Relaxed structures: Ru5Si3

In Ru5Si3, one Ru atom in 20 (next to 7 Ru and 6 Si) was replaced by Fe or Co. All runs used one cell of 32 atoms, in which the atoms and the lattice relaxed.

Ru5Si3 (Pbam), relaxed in HSE06:
{"group": "Pbam", "cell": {"a": 5.218, "b": 9.728, "c": 3.995}, "sites": [["Ru", "2a", 0, 0, 0], ["Ru", "4g", 0.1595, 0.2729, 0], ["Ru", "4h", 0.1635, 0.6094, 0.5], ["Si", "2c", 0, 0.5, 0], ["Si", "4h", 0.1254, 0.8624, 0.5]]}

Ru5Si3 (Pbam), relaxed in HSE03:
{"group": "Pbam", "cell": {"a": 5.221, "b": 9.738, "c": 3.998}, "sites": [["Ru", "2a", 0, 0, 0], ["Ru", "4g", 0.1593, 0.273, 0], ["Ru", "4h", 0.1638, 0.6094, 0.5], ["Si", "2c", 0, 0.5, 0], ["Si", "4h", 0.126, 0.8624, 0.5]]}

Fe substituting for Ru (next to 7 Ru and 6 Si) in Ru5Si3 (Pbam), 1 in 20, spin-polarized, relaxed in r2SCAN:
32
Lattice="-5.2794 -0.0313 -3.9805 5.2794 0.0313 -3.9805 -0.0587 -9.8124 0" pbc="T T T"
Ru -0.064 -9.807 -7.936
Ru 1.792 -8.825 -5.971
Si -0.607 -8.32 -5.971
Si 2.086 -6.425 -5.971
Ru -0.993 -5.789 -5.971
Fe 0.861 -3.834 -5.971
Si -2.164 -3.479 -5.971
Si 0.593 -1.318 -5.971
Ru -1.83 -1.036 -5.971
Ru 0.772 -7.138 -4.064
Ru 2.543 -4.882 -4.099
Ru -0.828 -2.74 -4.094
Ru -0.064 -9.807 -4.005
Ru -1.874 -7.595 -4.024
Ru 1.797 -2.214 -4.042
Si -2.613 -0.026 -3.981
Si 2.667 0.005 -3.98
Ru 3.406 -7.564 -3.936
Ru -4.507 -7.169 -3.896
Ru -2.736 -4.914 -3.862
Si -0.031 -4.947 -3.94
Ru 4.451 -2.709 -3.867
Ru -3.483 -2.245 -3.919
Ru 1.631 -8.681 -1.99
Si -0.805 -8.52 -1.99
Si 1.886 -6.206 -1.99
Ru -0.837 -6.045 -1.99
Ru 0.788 -3.803 -1.99
Si -1.858 -3.57 -1.99
Si 0.768 -1.285 -1.99
Ru -1.655 -1.162 -1.99
Si -0.031 -4.947 -0.04

Fe substituting for Ru (next to 7 Ru and 6 Si) in Ru5Si3 (Pbam), 1 in 20, spin-polarized, relaxed in PBEsol:
32
Lattice="-5.212 -0.0028 -3.9886 5.212 0.0028 -3.9886 -0.0053 -9.758 0" pbc="T T T"
Ru 0.002 -0.008 -7.965
Ru 1.756 -8.715 -5.983
Si -0.672 -8.391 -5.983
Si 1.949 -6.266 -5.983
Ru -0.881 -5.871 -5.983
Fe 0.844 -3.787 -5.983
Si -1.951 -3.551 -5.983
Si 0.631 -1.368 -5.983
Ru -1.78 -1.072 -5.983
Ru -1.795 -7.539 -3.996
Ru 3.417 -7.536 -3.981
Ru -4.407 -7.103 -3.972
Ru 0.805 -7.1 -4.006
Si -5.174 -4.871 -3.97
Si 0.038 -4.869 -4.007
Ru 2.576 -4.878 -4.04
Ru -0.81 -2.682 -4.022
Ru 4.402 -2.68 -3.955
Ru 1.785 -2.241 -4.049
Si -2.605 -0.012 -3.985
Ru 0.002 -0.008 -4.001
Si 2.607 -0.009 -3.992
Ru -2.636 -4.881 -3.937
Ru -3.427 -2.244 -3.928
Ru 1.721 -8.683 -1.994
Si -0.699 -8.413 -1.994
Si 1.909 -6.205 -1.994
Ru -0.843 -5.929 -1.994
Ru 0.865 -3.786 -1.994
Si -1.956 -3.515 -1.994
Si 0.733 -1.318 -1.994
Ru -1.693 -1.082 -1.994

Fe substituting for Ru (next to 7 Ru and 6 Si) in Ru5Si3 (Pbam), 1 in 20, spin-polarized, relaxed in HSE06:
32
Lattice="-5.2506 -0.037 -3.9689 5.2506 0.037 -3.9689 -0.069 -9.7778 0" pbc="T T T"
Ru -0.072 -9.767 -7.924
Ru 1.769 -8.773 -5.953
Si -0.617 -8.301 -5.953
Si 2.051 -6.389 -5.953
Ru -0.988 -5.77 -5.953
Fe 0.82 -3.82 -5.953
Si -2.17 -3.448 -5.953
Si 0.659 -1.278 -5.953
Ru -1.771 -1.018 -5.953
Ru 2.524 -4.85 -4.101
Ru -0.822 -2.727 -4.083
Ru -0.072 -9.767 -3.983
Ru -1.87 -7.569 -4.019
Ru 0.764 -7.112 -4.045
Ru -3.463 -2.221 -3.967
Ru 1.787 -2.184 -3.97
Si -2.588 -0.025 -3.962
Si 2.663 0.012 -3.976
Ru 3.381 -7.532 -3.919
Ru -4.487 -7.149 -3.893
Si -0.083 -4.952 -3.899
Ru 4.429 -2.69 -3.854
Ru -2.726 -4.887 -3.837
Ru 1.644 -8.66 -1.984
Si -0.78 -8.495 -1.984
Si 1.881 -6.198 -1.984
Ru -0.855 -6.059 -1.984
Ru 0.774 -3.825 -1.984
Si -1.823 -3.558 -1.984
Si 0.709 -1.306 -1.984
Ru -1.689 -1.17 -1.984
Si -0.083 -4.952 -0.07

Fe substituting for Ru (next to 7 Ru and 6 Si) in Ru5Si3 (Pbam), 1 in 20, spin-polarized, relaxed in HSE03:
32
Lattice="-5.2537 -0.0364 -3.9707 5.2537 0.0364 -3.9707 -0.068 -9.7878 0" pbc="T T T"
Ru -0.071 -9.777 -7.927
Ru 1.77 -8.784 -5.956
Si -0.618 -8.309 -5.956
Si 2.054 -6.396 -5.956
Ru -0.99 -5.777 -5.956
Fe 0.818 -3.823 -5.956
Si -2.166 -3.454 -5.956
Si 0.657 -1.279 -5.956
Ru -1.772 -1.023 -5.956
Ru 2.526 -4.856 -4.103
Ru -0.823 -2.731 -4.081
Ru -0.071 -9.777 -3.985
Ru -1.87 -7.577 -4.019
Ru 0.765 -7.119 -4.048
Ru -3.466 -2.224 -3.965
Ru 1.788 -2.188 -3.977
Si -2.59 -0.025 -3.967
Si 2.664 0.011 -3.974
Ru 3.384 -7.541 -3.922
Ru -4.489 -7.156 -3.894
Si -0.08 -4.956 -3.903
Ru 4.431 -2.694 -3.86
Ru -2.728 -4.892 -3.838
Ru 1.645 -8.67 -1.985
Si -0.779 -8.501 -1.985
Si 1.882 -6.206 -1.985
Ru -0.853 -6.062 -1.985
Ru 0.779 -3.828 -1.985
Si -1.829 -3.558 -1.985
Si 0.712 -1.308 -1.985
Ru -1.689 -1.167 -1.985
Si -0.08 -4.956 -0.068

Co substituting for Ru (next to 7 Ru and 6 Si) in Ru5Si3 (Pbam), 1 in 20, relaxed in r2SCAN:
32
Lattice="-5.2661 0.0044 -3.977 5.2661 -0.0044 -3.977 0.0083 -9.7778 0" pbc="T T T"
Ru -0.006 -0.003 -7.927
Ru 1.804 -8.771 -5.966
Si -0.613 -8.374 -5.966
Si 2.094 -6.368 -5.966
Ru -0.917 -5.875 -5.966
Co 0.813 -3.804 -5.966
Si -1.967 -3.568 -5.966
Si 0.537 -1.446 -5.966
Ru -1.843 -1.102 -5.966
Ru 2.605 -4.892 -4.053
Ru 1.795 -2.236 -4.053
Ru -1.795 -7.554 -3.979
Ru 3.471 -7.558 -3.975
Ru 0.831 -7.109 -4.016
Si 0.072 -4.867 -4.019
Ru -0.822 -2.697 -3.993
Ru 4.445 -2.701 -3.961
Si -2.628 -0.007 -3.987
Ru -0.006 -0.003 -4.004
Si 2.638 -0.011 -3.967
Ru -4.435 -7.105 -3.938
Si -5.194 -4.863 -3.935
Ru -2.661 -4.887 -3.901
Ru -3.471 -2.232 -3.901
Ru 1.75 -8.702 -1.989
Si -0.645 -8.39 -1.989
Si 1.941 -6.217 -1.989
Ru -0.785 -5.917 -1.989
Ru 0.917 -3.788 -1.989
Si -2.103 -3.455 -1.989
Si 0.719 -1.319 -1.989
Ru -1.692 -1.065 -1.989

Co substituting for Ru (next to 7 Ru and 6 Si) in Ru5Si3 (Pbam), 1 in 20, relaxed in PBEsol:
32
Lattice="-5.2209 0.004 -3.9805 5.2209 -0.004 -3.9805 0.0075 -9.7551 0" pbc="T T T"
Ru -0.003 -0.002 -7.947
Ru 1.763 -8.723 -5.971
Si -0.666 -8.393 -5.971
Si 1.993 -6.289 -5.971
Ru -0.89 -5.886 -5.971
Co 0.834 -3.801 -5.971
Si -1.924 -3.562 -5.971
Si 0.603 -1.417 -5.971
Ru -1.793 -1.087 -5.971
Ru -1.788 -7.53 -3.977
Ru 3.433 -7.534 -3.984
Ru -4.404 -7.091 -3.96
Ru 0.817 -7.095 -4.001
Si 0.062 -4.854 -4.024
Ru 2.593 -4.879 -4.033
Ru -0.806 -2.678 -3.997
Ru 4.415 -2.682 -3.963
Ru 1.791 -2.239 -4.036
Si -2.608 -0.006 -3.981
Ru -0.003 -0.002 -3.994
Si 2.613 -0.01 -3.98
Ru -2.628 -4.875 -3.927
Si -5.159 -4.85 -3.937
Ru -3.43 -2.235 -3.925
Ru 1.746 -8.686 -1.99
Si -0.661 -8.381 -1.99
Si 1.917 -6.208 -1.99
Ru -0.815 -5.903 -1.99
Ru 0.897 -3.79 -1.99
Si -2.036 -3.483 -1.99
Si 0.72 -1.325 -1.99
Ru -1.699 -1.072 -1.99

Co substituting for Ru (next to 7 Ru and 6 Si) in Ru5Si3 (Pbam), 1 in 20, relaxed in HSE06:
32
Lattice="-5.2449 -0.0002 -3.9534 5.2449 0.0002 -3.9534 -0.0002 -9.7339 0" pbc="T T T"
Ru -0.008 -0.003 -7.877
Ru 1.803 -8.718 -5.93
Si -0.587 -8.316 -5.93
Si 2.089 -6.336 -5.93
Ru -0.91 -5.847 -5.93
Co 0.81 -3.784 -5.93
Si -1.996 -3.541 -5.93
Si 0.53 -1.427 -5.93
Ru -1.842 -1.099 -5.93
Ru -1.789 -7.519 -3.956
Ru 3.456 -7.519 -3.95
Ru 0.825 -7.076 -3.993
Ru 2.585 -4.864 -4.032
Si 0.065 -4.846 -4.001
Ru -0.824 -2.685 -3.98
Ru 1.783 -2.222 -4.022
Si -2.615 -0.006 -3.962
Ru -0.008 -0.003 -3.983
Ru -4.42 -7.077 -3.914
Ru -2.66 -4.864 -3.874
Si -5.18 -4.846 -3.906
Ru 4.421 -2.685 -3.927
Ru -3.462 -2.222 -3.885
Si 2.63 -0.006 -3.945
Ru 1.738 -8.665 -1.977
Si -0.642 -8.361 -1.977
Si 1.952 -6.206 -1.977
Ru -0.785 -5.905 -1.977
Ru 0.887 -3.783 -1.977
Si -2.085 -3.443 -1.977
Si 0.69 -1.332 -1.977
Ru -1.698 -1.068 -1.977

Co substituting for Ru (next to 7 Ru and 6 Si) in Ru5Si3 (Pbam), 1 in 20, relaxed in HSE03:
32
Lattice="-5.2477 -0.0003 -3.9557 5.2477 0.0003 -3.9557 -0.0005 -9.7431 0" pbc="T T T"
Ru -0.009 -0.002 -7.882
Ru 1.804 -8.728 -5.934
Si -0.589 -8.324 -5.934
Si 2.084 -6.342 -5.934
Ru -0.909 -5.853 -5.934
Co 0.811 -3.789 -5.934
Si -1.996 -3.545 -5.934
Si 0.532 -1.428 -5.934
Ru -1.841 -1.102 -5.934
Ru -1.792 -7.527 -3.96
Ru 3.456 -7.526 -3.951
Ru 0.824 -7.082 -3.993
Ru 2.587 -4.869 -4.033
Si 0.066 -4.85 -4.001
Ru -0.825 -2.688 -3.983
Ru 1.784 -2.223 -4.026
Si -2.615 -0.007 -3.964
Ru -0.009 -0.002 -3.985
Ru -4.423 -7.082 -3.918
Si -5.182 -4.85 -3.91
Ru -2.661 -4.869 -3.878
Ru 4.423 -2.688 -3.929
Ru -3.463 -2.224 -3.885
Si 2.632 -0.007 -3.948
Ru 1.737 -8.676 -1.978
Si -0.644 -8.366 -1.978
Si 1.951 -6.213 -1.978
Ru -0.791 -5.909 -1.978
Ru 0.888 -3.785 -1.978
Si -2.087 -3.446 -1.978
Si 0.696 -1.332 -1.978
Ru -1.694 -1.069 -1.978
